Relaxed structures: Sc2O3

One point defect at a time was put into Sc2O3: O vacancy (site 4 of 5); Sc vacancy (site 1 of 3); O interstitial. The perfect cell has 30 atoms. Its lattice was held, and the atoms relaxed.

Sc2O3 (C2/m), relaxed in PBE:
{"group": "C2/m", "cell": {"a": 13.365, "b": 3.209, "c": 8.04, "beta": 100.74}, "sites": [["O", "2b", 0, 0.5, 0], ["O", "4i", 0.0333, 0.5, 0.659], ["O", "4i", 0.1258, 0, 0.2795], ["O", "4i", 0.1737, 0, 0.9652], ["O", "4i", 0.209, 0, 0.6215], ["Sc", "4i", 0.0306, 0, 0.8161], ["Sc", "4i", 0.1358, 0.5, 0.4876], ["Sc", "4i", 0.1922, 0.5, 0.1365]]}

A neutral O vacancy (site 4 of 5) in Sc2O3 (C2/m), 30-atom cell, relaxed in PBE:
{"group": "P-1", "cell": {"a": 6.419, "b": 6.873, "c": 8.657, "alpha": 94.69, "beta": 111.76, "gamma": 103.5}, "sites": [["O", "1d", 0.5, 0, 0], ["O", "2i", 0.0477, 0.7494, 0.7198], ["O", "2i", 0.1509, 0.9321, 0.3354], ["O", "2i", 0.1659, 0.4174, 0.6218], ["O", "2i", 0.18, 0.6558, 0.0339], ["O", "2i", 0.3184, 0.3468, 0.9648], ["O", "2i", 0.3362, 0.5827, 0.3799], ["O", "2i", 0.3427, 0.0641, 0.6526], ["O", "2i", 0.4525, 0.251, 0.279], ["Sc", "2i", 0.1655, 0.3869, 0.137], ["Sc", "2i", 0.178, 0.0643, 0.8121], ["Sc", "2i", 0.1871, 0.7285, 0.5108], ["Sc", "2i", 0.3095, 0.2728, 0.4832], ["Sc", "2i", 0.3335, 0.9369, 0.187], ["Sc", "2i", 0.336, 0.6172, 0.8633]]}

A neutral Sc vacancy (site 1 of 3) in Sc2O3 (C2/m), 30-atom cell, spin-polarized, relaxed in PBE:
29
Lattice="0 -6.4189 0 6.6826 -1.6047 -0.0084 -1.4889 3.2094 7.901" pbc="T T T"
O 4.319 -4.786 0.211
O 4.301 -1.628 0.308
Sc 2.471 -4.823 1.024
Sc 2.3 -1.578 1.003
Sc 6.057 -1.604 1.395
O 1.305 0.024 2.138
O 1.345 -3.194 2.262
O 5.778 -6.543 2.919
O 5.813 -3.089 2.927
O 3.281 -4.79 2.976
O 3.235 -1.652 2.959
Sc 1.109 -4.826 3.819
Sc 1.121 -1.601 3.845
Sc 4.042 -3.221 4.063
Sc 4.001 0.007 4.072
O 1.829 -3.223 4.922
O 1.92 0.005 4.864
O -0.548 -1.508 5.169
O -0.547 1.506 5.158
O 3.958 -4.831 5.616
O 3.885 -1.604 5.657
Sc -0.766 -3.211 6.391
Sc -0.997 -0.002 6.674
Sc 2.89 -3.193 6.892
Sc 2.794 -0.012 6.855
O 0.924 -3.201 7.572
O 0.834 -0.002 7.596
O 5.149 -3.362 7.736
O -1.385 1.754 7.822

A neutral O interstitial in Sc2O3 (C2/m), 30-atom cell, relaxed in PBE:
{"group": "P-1", "cell": {"a": 6.419, "b": 6.873, "c": 8.657, "alpha": 94.69, "beta": 111.76, "gamma": 103.5}, "sites": [["O", "1d", 0.5, 0, 0], ["O", "2i", 0.0538, 0.76, 0.7151], ["O", "2i", 0.0938, 0.0865, 0.0052], ["O", "2i", 0.1579, 0.3823, 0.6341], ["O", "2i", 0.1654, 0.9461, 0.3401], ["O", "2i", 0.1782, 0.6567, 0.0326], ["O", "2i", 0.3287, 0.5745, 0.3822], ["O", "2i", 0.331, 0.3577, 0.9681], ["O", "2i", 0.3648, 0.0683, 0.6519], ["O", "2i", 0.4728, 0.2629, 0.2859], ["Sc", "2i", 0.1723, 0.3977, 0.1376], ["Sc", "2i", 0.181, 0.0934, 0.7921], ["Sc", "2i", 0.1959, 0.7459, 0.5104], ["Sc", "2i", 0.3083, 0.2755, 0.4808], ["Sc", "2i", 0.3301, 0.9491, 0.1749], ["Sc", "2i", 0.3312, 0.6194, 0.8599]]}
